Relaxed structures: Pt2In3

A uniaxial stress strained Pt2In3 along [11-20]. Positive strain is tensile. The atoms and the rest of the lattice relaxed, so that the only stress is the imposed one.

Pt2In3 (P-3m1), -1% uniaxial strain along [11-20], relaxed in r2SCAN (VASP):
{"group": "C2/m", "cell": {"a": 7.945, "b": 4.523, "c": 5.604, "beta": 90.01}, "sites": [["In", "2a", 0, 0, 0], ["In", "4i", 0.165, 0.5, 0.3494], ["Pt", "4i", 0.1676, 0.5, 0.8362]]}

Pt2In3 (P-3m1), -1% uniaxial strain along [11-20], relaxed in PBEsol (GPAW):
{"group": "C2/m", "cell": {"a": 7.889, "b": 4.491, "c": 5.557, "beta": 90.01}, "sites": [["In", "2a", 0, 0, 0], ["In", "4i", 0.165, 0.5, 0.6486], ["Pt", "4i", 0.1677, 0.5, 0.1602]]}

Pt2In3 (P-3m1), -2% uniaxial strain along [11-20], relaxed in r2SCAN (VASP):
{"group": "C2/m", "cell": {"a": 7.981, "b": 4.478, "c": 5.622, "beta": 90.1}, "sites": [["In", "2a", 0, 0, 0], ["In", "4i", 0.1632, 0.5, 0.3498], ["Pt", "4i", 0.1688, 0.5, 0.8356]]}

Pt2In3 (P-3m1), -2% uniaxial strain along [11-20], relaxed in PBEsol (GPAW):
{"group": "C2/m", "cell": {"a": 7.925, "b": 4.445, "c": 5.574, "beta": 90.06}, "sites": [["In", "2a", 0, 0, 0], ["In", "4i", 0.1632, 0.5, 0.3516], ["Pt", "4i", 0.1689, 0.5, 0.8392]]}

Pt2In3 (P-3m1), -3% uniaxial strain along [11-20], relaxed in r2SCAN (VASP):
{"group": "C2/m", "cell": {"a": 8.019, "b": 4.432, "c": 5.639, "beta": 90.21}, "sites": [["In", "2a", 0, 0, 0], ["In", "4i", 0.1614, 0.5, 0.3501], ["Pt", "4i", 0.17, 0.5, 0.8349]]}

Pt2In3 (P-3m1), -3% uniaxial strain along [11-20], relaxed in PBEsol (GPAW):
{"group": "C2/m", "cell": {"a": 7.964, "b": 4.4, "c": 5.59, "beta": 90.17}, "sites": [["In", "2a", 0, 0, 0], ["In", "4i", 0.1613, 0.5, 0.3519], ["Pt", "4i", 0.1702, 0.5, 0.8385]]}

Pt2In3 (P-3m1), -3% uniaxial strain along [11-20], other dimensions held, relaxed in r2SCAN (VASP):
{"group": "C2/m", "cell": {"a": 7.914, "b": 4.432, "c": 5.585, "beta": 90.0}, "sites": [["In", "2a", 0, 0, 0], ["In", "4i", 0.1627, 0.5, 0.3509], ["Pt", "4i", 0.169, 0.5, 0.8363]]}

Pt2In3 (P-3m1), -3% uniaxial strain along [11-20], other dimensions held, relaxed in PBEsol (GPAW):
{"group": "C2/m", "cell": {"a": 7.857, "b": 4.4, "c": 5.539, "beta": 90.0}, "sites": [["In", "2a", 0, 0, 0], ["In", "4i", 0.1627, 0.5, 0.3526], ["Pt", "4i", 0.1692, 0.5, 0.8394]]}
